Crystal record: NiSc (Cmcm)

NiSc was modelled from NiTi (Cmcm) by replacing Ti by Sc.

How was it computed?
r2SCAN: meta-GGA DFT (our DFT code), gave the structure
HSE06: hybrid DFT (our DFT code), relaxed for itself
PBEsol: plane-wave DFT (our DFT code), relaxed for itself
PET-OMat-S: machine-learned potential, relaxed for itself

Computing times, on virtual CPUs of a shared AMD EPYC server
Method | k-points | One run
r2SCAN (our DFT code) | 13×13×9 | 69 s on 1 CPU
PBEsol (our DFT code) | 13×13×9 | 49 s on 1 CPU
mBEEF (VASP) | 13×13×9 | not given
r2SCAN (our DFT code, second run) | 13×13×9 | 39 s on 1 CPU
HSE06 (our DFT code) | 11×11×7 | 37 s on 6 CPUs
PET-OMat-S | n/a | under 1 s on 1 CPU
One run is the wall time to compute the 4-atom cell from scratch, at fixed geometry with those k-points, plus any analysis of its bands, orbitals and charges, which differs between methods.

The properties listed below are for a state with no moment on Ni. HSE06 tends to make a metal's bands too wide and its moments too large, so a GGA is often nearer to measurement. The density of states is a broadened average over interpolated bands, and can be 20% or more from the value at the Fermi level itself.

Where are the atoms?
data_NiSc
_symmetry_space_group_name_H-M 'Cmcm'
_symmetry_Int_Tables_number 63
_cell_length_a 3.359
_cell_length_b 9.385
_cell_length_c 4.142
_cell_angle_alpha 90
_cell_angle_beta 90
_cell_angle_gamma 90
loop_
_atom_site_label
_atom_site_fract_x
_atom_site_fract_y
_atom_site_fract_z
Sc1 0 0.1401 0.75
Ni1 0 0.5758 0.25

What does the calculation predict?
Property | Method and value
Formation energy (eV/atom) | r2SCAN gives −0.458, HSE06 gives −0.492, PBEsol gives −0.481, PET-OMat-S gives −0.480
Volume per atom (Å³) | r2SCAN gives 16.32, HSE06 gives 16.32, PBEsol gives 15.91, PET-OMat-S gives 16.52
Bulk modulus (GPa) | HSE06 gives 102, PBEsol gives 105, PET-OMat-S gives 96
Density of states at E_F (states/eV per atom) | r2SCAN gives 0.72, HSE06 gives 0.51, PBEsol gives 0.75
Shear modulus (GPa) | HSE06 gives 37, PBEsol gives 33, PET-OMat-S gives 27
Debye temperature from elasticity (K) | HSE06 gives 350, PBEsol gives 331, PET-OMat-S gives 302

It has no band gap in r2SCAN, and the states at the Fermi level are mainly Sc d and Ni d. It has none in HSE06 either.

What has been measured?
A sample of this composition has been made, with a cell that fits Pm-3m (quoted by Aldred, 1962).

What is known of its stability?
At 0 K, r2SCAN finds no imaginary vibration at the zone centre.